Relaxed structures: Sr4In2N

In Sr4In2N, one Sr atom in 16 (13-fold site) was replaced by Ca or Hf. All runs used one cell of 28 atoms, in which the atoms and the lattice relaxed.

Sr4In2N (I41/amd), relaxed in HSE03:
{"group": "I4_1/amd", "origin": 2, "cell": {"a": 5.249, "c": 30.814}, "sites": [["In", "8e", 0, 0.25, 0.2831], ["N", "4a", 0, 0.25, 0.875], ["Sr", "8e", 0, 0.25, 0.1252], ["Sr", "8e", 0, 0.25, 0.7935]]}

Ca substituting for Sr (13-fold site) in Sr4In2N (I41/amd), 1 in 16, relaxed in r2SCAN:
28
Lattice="-5.2308 -5.2441 0 -5.231 5.2443 0 2.6155 -2.6221 -15.1847" pbc="T T T"
Sr -5.231 0 -12.713
Sr 0 0 -12.736
In -2.615 -2.622 -12.455
In -2.615 2.622 -12.407
In -2.62 -5.254 -10.372
In -2.611 0.01 -10.372
Sr -5.191 -2.627 -10.083
Sr -0.04 -2.618 -10.083
N -5.228 -2.622 -7.571
Sr -5.231 0 -7.555
Sr 0 0 -7.55
N -5.234 2.622 -7.571
Sr -2.615 2.622 -7.634
Sr -2.615 -2.622 -7.519
Sr -5.298 -2.621 -5.055
Sr -5.164 2.621 -5.055
In -7.846 -0.049 -4.75
In -2.615 0.049 -4.75
In -5.231 0 -2.746
In 0 0 -2.747
Sr -2.615 -2.622 -2.528
Ca -2.615 2.622 -2.43
Sr -7.852 0.003 -0.077
Sr -2.61 -0.003 -0.077
N -2.615 2.622 -0.099
Sr -5.23 -2.615 -0.033
N -2.615 -2.622 -0.032
Sr -5.232 2.616 -0.033

Ca substituting for Sr (13-fold site) in Sr4In2N (I41/amd), 1 in 16, relaxed in PBEsol:
28
Lattice="-5.1734 -5.1871 0 -5.1734 5.1871 0 2.5867 -2.5936 -14.9989" pbc="T T T"
Sr 0 0 -12.571
Sr -5.173 0 -12.549
In -2.587 -2.594 -12.311
In -2.587 2.594 -12.269
In -2.592 -5.195 -10.234
In -2.582 0.008 -10.234
Sr -5.137 -2.598 -9.967
Sr -0.037 -2.589 -9.967
N -5.171 -2.594 -7.479
Sr -5.173 0 -7.461
Sr 0 0 -7.456
N -5.176 2.594 -7.479
Sr -2.587 2.594 -7.545
Sr -2.587 -2.594 -7.435
Sr -5.237 -2.592 -4.99
Sr -5.11 2.592 -4.99
In -7.76 -0.051 -4.704
In -2.587 0.051 -4.704
In -5.173 0 -2.706
In 0 0 -2.706
Sr -2.587 -2.594 -2.503
Ca -2.587 2.594 -2.405
Sr -7.763 0.002 -0.073
Sr -2.584 -0.002 -0.073
N -2.587 2.594 -0.094
Sr -5.173 -2.59 -0.025
N -2.587 -2.594 -0.031
Sr -5.174 2.59 -0.025

Ca substituting for Sr (13-fold site) in Sr4In2N (I41/amd), 1 in 16, relaxed in HSE06:
28
Lattice="-5.233 -5.2493 0 -5.2331 5.2495 0 2.6166 -2.6247 -15.2649" pbc="T T T"
Sr -5.233 0 -12.8
Sr 0 0 -12.821
In -2.617 -2.625 -12.505
In -2.617 2.625 -12.449
In -2.621 -5.262 -10.446
In -2.612 0.013 -10.446
Sr -5.187 -2.629 -10.116
Sr -0.046 -2.621 -10.116
Sr -2.617 2.625 -7.671
N -5.23 -2.625 -7.61
Sr -5.233 0 -7.593
Sr 0 0 -7.589
N -5.236 2.625 -7.61
Sr -2.617 -2.625 -7.548
Sr -5.3 -2.624 -5.097
Sr -5.166 2.624 -5.097
In -7.85 -0.045 -4.759
In -2.617 0.045 -4.759
In -5.233 0 -2.779
In 0 0 -2.779
Sr -2.617 -2.625 -2.527
Ca -2.617 2.625 -2.433
Sr -7.859 0.003 -0.078
Sr -2.607 -0.003 -0.078
N -2.617 2.625 -0.096
Sr -5.233 -2.613 -0.041
N -2.616 -2.625 -0.033
Sr -5.234 2.613 -0.041

Ca substituting for Sr (13-fold site) in Sr4In2N (I41/amd), 1 in 16, relaxed in HSE03:
28
Lattice="-5.2374 -5.2534 0 -5.2375 5.2535 0 2.6187 -2.6268 -15.2733" pbc="T T T"
Sr -5.237 0 -12.806
Sr 0 0 -12.827
In -2.619 -2.627 -12.515
In -2.619 2.627 -12.464
In -2.623 -5.265 -10.445
In -2.614 0.012 -10.445
Sr -5.195 -2.631 -10.123
Sr -0.043 -2.623 -10.123
Sr -2.619 2.627 -7.672
N -5.234 -2.627 -7.614
Sr -2.619 -2.627 -7.555
Sr -5.237 0 -7.6
Sr 0 0 -7.596
N -5.24 2.627 -7.614
Sr -5.303 -2.626 -5.101
Sr -5.172 2.626 -5.101
In -7.856 -0.045 -4.767
In -2.619 0.045 -4.767
In -5.237 0 -2.776
In 0 0 -2.775
Sr -2.619 -2.627 -2.527
Ca -2.619 2.627 -2.432
Sr -7.865 0.003 -0.074
Sr -2.61 -0.003 -0.074
N -2.619 2.627 -0.095
Sr -5.237 -2.616 -0.041
N -2.619 -2.627 -0.032
Sr -5.238 2.616 -0.041

Hf substituting for Sr (13-fold site) in Sr4In2N (I41/amd), 1 in 16, relaxed in r2SCAN:
28
Lattice="-5.229 -5.2286 -0.0152 -5.2247 5.2244 0.0121 2.6081 -2.6509 -14.9456" pbc="T T T"
Sr -2.601 -5.246 -14.938
Sr -5.276 -2.574 -14.902
Sr -0.053 -0.092 -12.488
Sr -5.202 0.091 -12.481
In -2.634 -2.64 -12.338
In -7.844 -2.627 -12.237
In -2.642 -5.286 -10.271
In -2.612 0.001 -10.188
Sr -5.152 -2.622 -9.939
Sr -0.11 -2.628 -9.894
Sr -2.629 2.351 -7.516
Sr -4.975 -5.241 -7.437
N -5.237 -2.629 -7.412
N -0.03 -2.628 -7.396
Sr -5.517 -0.022 -7.407
Sr -2.633 -2.331 -7.253
Sr -5.385 -2.698 -4.91
Sr -5.107 2.536 -4.876
In -7.865 -0.117 -4.69
In -2.632 0.191 -4.351
In -5.416 -0.155 -2.582
In 0.128 -0.137 -2.579
Sr -2.663 -2.726 -2.546
Hf -7.818 -2.364 -2.404
N -7.853 -2.578 -0.47
Sr -2.61 -0.024 -0.302
N -2.631 -2.592 -0.071
Sr -5.274 2.58 -0.063

Hf substituting for Sr (13-fold site) in Sr4In2N (I41/amd), 1 in 16, relaxed in PBEsol:
28
Lattice="-5.1583 -5.1669 -0.0112 -5.1536 5.1622 0.0093 2.5741 -2.61 -14.7979" pbc="T T T"
Sr -2.571 -5.178 -14.78
Sr -5.202 -2.545 -14.775
Sr -0.054 -0.076 -12.363
Sr -5.128 0.08 -12.357
In -2.596 -2.603 -12.219
In -7.739 -2.593 -12.137
In -2.608 -5.216 -10.166
In -2.574 0 -10.087
Sr -5.094 -2.585 -9.84
Sr -0.095 -2.593 -9.8
Sr -4.862 -5.171 -7.358
Sr -2.594 2.285 -7.425
N -5.167 -2.589 -7.341
N -0.028 -2.588 -7.323
Sr -5.488 -0.012 -7.332
Sr -2.596 -2.244 -7.193
Sr -5.291 -2.654 -4.862
Sr -5.055 2.518 -4.827
In -7.759 -0.121 -4.623
In -2.597 0.184 -4.33
Sr -2.631 -2.68 -2.517
In -5.318 -0.137 -2.547
In 0.096 -0.11 -2.546
Hf -7.701 -2.364 -2.395
N -7.744 -2.554 -0.458
Sr -2.575 -0.025 -0.274
N -2.595 -2.568 -0.067
Sr -5.194 2.55 -0.065

Hf substituting for Sr (13-fold site) in Sr4In2N (I41/amd), 1 in 16, relaxed in HSE06:
28
Lattice="-5.2362 -5.2302 -0.0145 -5.2329 5.2269 0.0119 2.6128 -2.6508 -14.9966" pbc="T T T"
Sr -2.599 -5.242 -15
Sr -5.285 -2.57 -14.968
Sr -0.049 -0.085 -12.537
Sr -5.214 0.081 -12.537
In -2.638 -2.642 -12.361
In -7.856 -2.628 -12.259
In -2.643 -5.289 -10.319
In -2.618 0.003 -10.243
Sr -5.16 -2.62 -9.954
Sr -0.11 -2.629 -9.914
Sr -4.993 -5.242 -7.46
Sr -2.633 2.363 -7.537
N -5.245 -2.628 -7.435
N -0.029 -2.627 -7.422
Sr -5.513 -0.021 -7.429
Sr -2.637 -2.346 -7.281
Sr -5.387 -2.69 -4.939
Sr -5.119 2.547 -4.91
In -7.875 -0.116 -4.687
In -2.636 0.191 -4.368
In -5.412 -0.143 -2.601
In 0.123 -0.129 -2.597
Sr -2.661 -2.716 -2.544
Hf -7.837 -2.39 -2.407
N -7.866 -2.583 -0.477
Sr -2.609 -0.031 -0.279
N -2.634 -2.594 -0.071
Sr -5.287 2.579 -0.063

Hf substituting for Sr (13-fold site) in Sr4In2N (I41/amd), 1 in 16, relaxed in HSE03:
28
Lattice="-5.2404 -5.2362 -0.0142 -5.2373 5.2331 0.0118 2.6152 -2.6533 -15.0074" pbc="T T T"
Sr -5.287 -2.572 -14.976
Sr -0.047 -0.085 -12.545
Sr -5.221 0.082 -12.546
In -2.64 -2.643 -12.374
In -7.862 -2.631 -12.276
In -2.645 -5.293 -10.318
In -2.62 0.002 -10.246
Sr -5.166 -2.623 -9.961
Sr -0.107 -2.632 -9.921
Sr -5 -5.248 -7.467
Sr -2.635 2.369 -7.538
N -5.249 -2.631 -7.441
N -0.028 -2.63 -7.427
Sr -5.514 -0.021 -7.437
Sr -2.639 -2.353 -7.287
Sr -5.39 -2.692 -4.942
Sr -5.125 2.551 -4.914
In -7.881 -0.115 -4.696
In -2.638 0.19 -4.372
In -5.116 -5.366 -2.61
In -5.416 -0.142 -2.6
Sr -2.661 -2.72 -2.545
Hf -7.846 -2.39 -2.406
N -7.872 -2.586 -0.476
Sr -2.613 -0.03 -0.279
N -2.636 -2.597 -0.071
Sr -5.291 2.585 -0.064
Sr -5.216 -2.597 -0.01
